Relaxed structures: Ag4SnSe5

One point defect at a time was put into Ag4SnSe5: Ag vacancy; Se-on-Ag antisite; Ag-on-Sn antisite. The perfect cell has 40 atoms. Its lattice was held, and the atoms relaxed.

Ag4SnSe5 (I4/m), relaxed in PBEsol:
{"group": "I4/m", "cell": {"a": 8.695, "c": 5.472}, "sites": [["Ag", "8h", 0.1069, 0.2943, 0.5], ["Se", "2b", 0, 0, 0.5], ["Se", "8h", 0.0871, 0.3025, 0], ["Sn", "2a", 0, 0, 0]]}

A neutral Ag vacancy in Ag4SnSe5 (I4/m), 40-atom cell, relaxed in r2SCAN:
39
Lattice="8.887 0 5.5189 8.887 0 -5.5189 0 8.887 5.5189" pbc="T T T"
Ag 6.273 0.957 -2.755
Ag 9.865 2.571 -2.782
Sn 0.054 0.004 0
Sn 8.878 0.031 0
Se 15.23 0.623 0
Se 6.294 0.686 0
Ag 12.423 1.876 0
Se 9.528 2.643 0
Ag 7.002 3.49 0
Ag 10.751 5.468 0
Se 8.188 6.287 0
Se 12.626 1.832 2.582
Se 13.998 7.014 2.638
Sn 4.415 4.398 2.732
Se 1.833 5.108 2.729
Ag 11.476 7.923 2.741
Ag 6.273 0.957 2.755
Ag 9.865 2.571 2.782
Se 7.02 3.745 2.759
Se 15.907 3.745 2.76
Sn 13.302 4.398 2.787
Se 10.72 5.108 2.79
Ag 7.902 6.287 2.76
Se 8.88 8.882 2.767
Se 3.739 1.832 2.937
Se 5.111 7.014 2.881
Se 9.531 2.605 5.519
Ag 7.042 3.483 5.519
Se 4.483 4.469 5.519
Se 13.404 4.621 5.519
Ag 10.769 5.423 5.519
Se 8.248 6.31 5.519
Ag 5.395 7.038 5.519
Ag 14.35 7.063 5.519
Se 2.567 8.133 5.519
Se 11.499 8.226 5.519
Ag 7.902 6.287 8.278
Ag 11.476 7.923 8.297
Se 8.88 8.882 8.271

A neutral Ag vacancy in Ag4SnSe5 (I4/m), 40-atom cell, relaxed in PBEsol:
39
Lattice="8.6954 0 5.4722 8.6954 0 -5.4722 0 8.6954 5.4722" pbc="T T T"
Ag 9.63 2.548 -2.758
Ag 6.112 0.919 -2.728
Sn 0.068 0.004 0
Sn 8.692 0.039 0
Se 14.84 0.673 0
Se 6.104 0.775 0
Ag 12.145 1.803 0
Se 9.415 2.704 0
Ag 6.867 3.419 0
Ag 10.481 5.293 0
Se 7.91 6.075 0
Se 12.265 1.715 2.554
Se 13.793 6.957 2.617
Ag 6.112 0.919 2.728
Se 6.952 3.579 2.739
Se 15.648 3.579 2.733
Sn 4.321 4.313 2.717
Se 1.711 5.09 2.713
Ag 7.755 6.125 2.735
Ag 11.257 7.766 2.723
Se 8.697 8.688 2.741
Ag 9.63 2.548 2.758
Sn 13.017 4.313 2.755
Se 10.406 5.09 2.759
Se 3.57 1.715 2.918
Se 5.097 6.957 2.855
Se 9.377 2.636 5.472
Ag 6.9 3.422 5.472
Se 4.405 4.359 5.472
Se 13.098 4.508 5.472
Ag 10.506 5.266 5.472
Se 7.997 6.111 5.472
Ag 5.283 6.925 5.472
Ag 13.991 6.938 5.472
Se 2.594 7.84 5.472
Se 11.349 7.933 5.472
Ag 7.755 6.125 8.209
Ag 11.257 7.766 8.222
Se 8.697 8.688 8.203

A neutral Se-on-Ag antisite in Ag4SnSe5 (I4/m), 40-atom cell, relaxed in r2SCAN:
40
Lattice="8.887 0 5.5189 8.887 0 -5.5189 0 8.887 5.5189" pbc="T T T"
Se 8.898 0.004 -2.767
Ag 9.817 2.618 -2.759
Ag 6.294 0.953 -2.745
Se 6.348 0.719 0
Se 15.104 0.728 0
Se 3.503 1.642 0
Ag 12.323 1.826 0
Se 9.604 2.603 0
Ag 7.059 3.484 0
Se 13.274 4.345 0
Ag 10.721 5.341 0
Se 8.255 6.341 0
Ag 6.294 0.953 2.745
Se 3.732 1.8 2.691
Se 15.932 3.753 2.741
Sn 4.45 4.444 2.739
Se 10.75 5.144 2.74
Se 14.025 7.044 2.685
Se 8.898 0.004 2.767
Se 12.619 1.8 2.828
Ag 9.817 2.618 2.759
Se 7.045 3.753 2.778
Sn 13.337 4.444 2.78
Se 1.863 5.144 2.779
Ag 7.923 6.303 2.757
Se 5.138 7.044 2.834
Ag 11.483 7.902 2.784
Sn 8.811 0.08 5.519
Se 9.481 2.701 5.519
Ag 6.987 3.519 5.519
Se 13.413 4.563 5.519
Ag 10.759 5.37 5.519
Se 8.209 6.252 5.519
Ag 5.45 7 5.519
Ag 14.324 7.077 5.519
Se 11.494 8.2 5.519
Se 2.618 8.269 5.519
Sn 8.907 8.864 5.519
Ag 7.923 6.303 8.281
Ag 11.483 7.902 8.254

A neutral Se-on-Ag antisite in Ag4SnSe5 (I4/m), 40-atom cell, relaxed in PBEsol:
40
Lattice="8.6954 0 5.4722 8.6954 0 -5.4722 0 8.6954 5.4722" pbc="T T T"
Se 8.679 0.001 -2.732
Ag 6.123 0.947 -2.724
Ag 9.611 2.58 -2.72
Se 6.071 0.81 0
Se 14.747 0.844 0
Se 3.41 1.709 0
Ag 12.098 1.776 0
Se 9.445 2.608 0
Ag 6.921 3.395 0
Se 12.92 4.325 0
Se 4.447 4.368 0
Ag 10.447 5.243 0
Se 7.942 6.002 0
Sn 8.663 8.664 0
Se 15.703 3.589 2.627
Se 8.679 0.001 2.732
Ag 6.123 0.947 2.724
Se 3.549 1.704 2.688
Ag 9.611 2.58 2.72
Sn 4.357 4.375 2.74
Sn 13.053 4.375 2.732
Se 1.72 5.146 2.673
Ag 7.769 6.142 2.735
Se 5.126 6.997 2.693
Ag 11.257 7.774 2.74
Se 12.244 1.704 2.784
Se 7.007 3.589 2.845
Se 10.415 5.146 2.799
Se 13.821 6.997 2.779
Se 9.58 2.618 5.472
Ag 6.933 3.431 5.472
Ag 10.492 5.27 5.472
Se 7.853 6.046 5.472
Ag 5.281 6.908 5.472
Ag 13.99 6.941 5.472
Se 2.66 7.843 5.472
Se 11.328 7.939 5.472
Sn 8.717 8.658 5.472
Ag 7.769 6.142 8.21
Ag 11.257 7.774 8.204

A neutral Ag-on-Sn antisite in Ag4SnSe5 (I4/m), 40-atom cell, relaxed in r2SCAN:
{"group": "I4/m", "cell": {"a": 12.568, "c": 11.038}, "sites": [["Ag", "2a", 0, 0, 0], ["Ag", "8h", 0.0954, 0.298, 0], ["Ag", "8h", 0.0983, 0.3027, 0.5], ["Ag", "16i", 0.0891, 0.8022, 0.2501], ["Se", "4c", 0, 0.5, 0], ["Se", "4e", 0, 0, 0.2624], ["Se", "8h", 0.0979, 0.8204, 0], ["Se", "8h", 0.1083, 0.8105, 0.5], ["Se", "16i", 0.1111, 0.3174, 0.2549], ["Sn", "2b", 0, 0, 0.5], ["Sn", "4d", 0, 0.5, 0.25]]}

A neutral Ag-on-Sn antisite in Ag4SnSe5 (I4/m), 40-atom cell, relaxed in PBEsol:
{"group": "I4/m", "cell": {"a": 12.297, "c": 10.944}, "sites": [["Ag", "2a", 0, 0, 0], ["Ag", "8h", 0.0952, 0.2988, 0], ["Ag", "8h", 0.1008, 0.3009, 0.5], ["Ag", "16i", 0.0927, 0.8006, 0.25], ["Se", "4c", 0, 0.5, 0], ["Se", "4e", 0, 0, 0.2561], ["Se", "8h", 0.0998, 0.812, 0], ["Se", "8h", 0.1046, 0.8017, 0.5], ["Se", "16i", 0.1093, 0.3066, 0.2526], ["Sn", "2b", 0, 0, 0.5], ["Sn", "4d", 0, 0.5, 0.25]]}
